Relaxed structures: PaRu2In

Biaxial strain was applied to PaRu2In in the (001) plane. Positive strain is tensile. The atoms and the rest of the lattice relaxed, so that the only stress is the imposed one.

PaRu2In (Fm-3m), relaxed in PBEsol:
{"group": "Fm-3m", "cell": {"a": 6.601}, "sites": [["In", "4b", 0, 0, 0.5], ["Pa", "4a", 0, 0, 0], ["Ru", "8c", 0.25, 0.25, 0.25]]}

PaRu2In (Fm-3m), relaxed in r2SCAN:
{"group": "Fm-3m", "cell": {"a": 6.651}, "sites": [["In", "4b", 0, 0, 0.5], ["Pa", "4a", 0, 0, 0], ["Ru", "8c", 0.25, 0.25, 0.25]]}

PaRu2In (Fm-3m), -1.6% biaxial strain in the (001) plane, relaxed in PBEsol:
{"group": "I4/mmm", "cell": {"a": 4.593, "c": 6.795}, "sites": [["In", "2b", 0, 0, 0.5], ["Pa", "2a", 0, 0, 0], ["Ru", "4d", 0, 0.5, 0.25]]}

PaRu2In (Fm-3m), -0.8% biaxial strain in the (001) plane, relaxed in PBEsol:
{"group": "I4/mmm", "cell": {"a": 4.63, "c": 6.702}, "sites": [["In", "2b", 0, 0, 0.5], ["Pa", "2a", 0, 0, 0], ["Ru", "4d", 0, 0.5, 0.25]]}

PaRu2In (Fm-3m), +0.8% biaxial strain in the (001) plane, relaxed in PBEsol:
{"group": "I4/mmm", "cell": {"a": 4.705, "c": 6.527}, "sites": [["In", "2b", 0, 0, 0.5], ["Pa", "2a", 0, 0, 0], ["Ru", "4d", 0, 0.5, 0.25]]}

PaRu2In (Fm-3m), +1.6% biaxial strain in the (001) plane, relaxed in PBEsol:
{"group": "I4/mmm", "cell": {"a": 4.742, "c": 6.469}, "sites": [["In", "2b", 0, 0, 0.5], ["Pa", "2a", 0, 0, 0], ["Ru", "4d", 0, 0.5, 0.25]]}

PaRu2In (Fm-3m), +1.6% biaxial strain in the (001) plane, relaxed in r2SCAN:
{"group": "I4/mmm", "cell": {"a": 4.778, "c": 6.536}, "sites": [["In", "2b", 0, 0, 0.5], ["Pa", "2a", 0, 0, 0], ["Ru", "4d", 0, 0.5, 0.25]]}

PaRu2In (Fm-3m), +1.6% biaxial strain in the (001) plane, other dimensions held, relaxed in PBEsol:
{"group": "I4/mmm", "cell": {"a": 4.742, "c": 6.601}, "sites": [["In", "2b", 0, 0, 0.5], ["Pa", "2a", 0, 0, 0], ["Ru", "4d", 0, 0.5, 0.25]]}
